Rb2Ag2ThO4 (C2/m)

Rb2Ag2ThO4 was modelled from Rb2Na2ThO4 (C2/m) by replacing Na by Ag.

Method
Our DFT code relaxed the cell in r2SCAN, with our DFT code's soft PAW datasets, plane waves to 500 eV, Gaussian smearing of 0.02 eV. That geometry also served for the hybrid HSE06 (VASP). A copy was also relaxed with PBEsol (our DFT code).

Computing times, on virtual CPUs of a shared AMD EPYC server
Method | k-points | One run
r2SCAN (our DFT code) | 6×6×6 | 84 s on 1 CPU
PBEsol (our DFT code) | 6×6×6 | 56 s on 1 CPU
mBEEF (VASP) | 6×6×6 | not given
r2SCAN+D4 (our DFT code) | 6×6×6 | 52 s on 1 CPU
DD-r2SCANH (VASP) | 4×4×4 | not given
HSE06 (VASP) | 4×4×4 | not given
One run is the wall time to compute the 9-atom cell from scratch, at fixed geometry with those k-points, plus any analysis of its bands, orbitals and charges, which differs between methods. One run of DD-r2SCANH (VASP) leaves out the run for its permittivity.

Spin-orbit coupling is left out of the properties listed below, though the crystal holds Th.

Structure
The crystal is monoclinic (C2/m). Its primitive cell in extended XYZ format, in Å:
9
Lattice="0 -3.8088 0 -6.8921 1.9044 0.3278 -0.3839 1.9044 -6.6821" pbc="T T T"
O -5.886 0 -4.626
O -1.39 0 -1.728
O -1.631 0 -5.845
O -5.645 0 -0.509
Ag -5.985 0 -2.585
Ag -1.291 0 -3.769
Rb -3.268 -1.904 -1.351
Rb -4.008 1.904 -5.003
Th 0 0 0

Rb has 5 O at 2.70 to 3.16 Å; Th has 6 O at 2.22 to 2.43 Å.

Properties
Band gap (eV): r2SCAN gives 2.53, HSE06 gives 3.40, PBEsol gives 2.17
Formation energy (eV/atom): r2SCAN gives −1.874, PBEsol gives −1.730
Volume per atom (Å³): r2SCAN gives 19.54, PBEsol gives 19.12
Mean static permittivity: r2SCAN gives 10.0, PBEsol gives 10.5
Bulk modulus (GPa): PBEsol gives 54
Harmonic-mean electron mass (m_e): r2SCAN gives 0.606, PBEsol gives 0.591

In r2SCAN the gap is indirect; the valence edge is mainly O p and Ag d. The hybrid DD-r2SCANH in the program VASP disagrees on the band gap, giving 4.35 eV.

Stability
At 0 K, r2SCAN finds no imaginary vibration at the zone centre.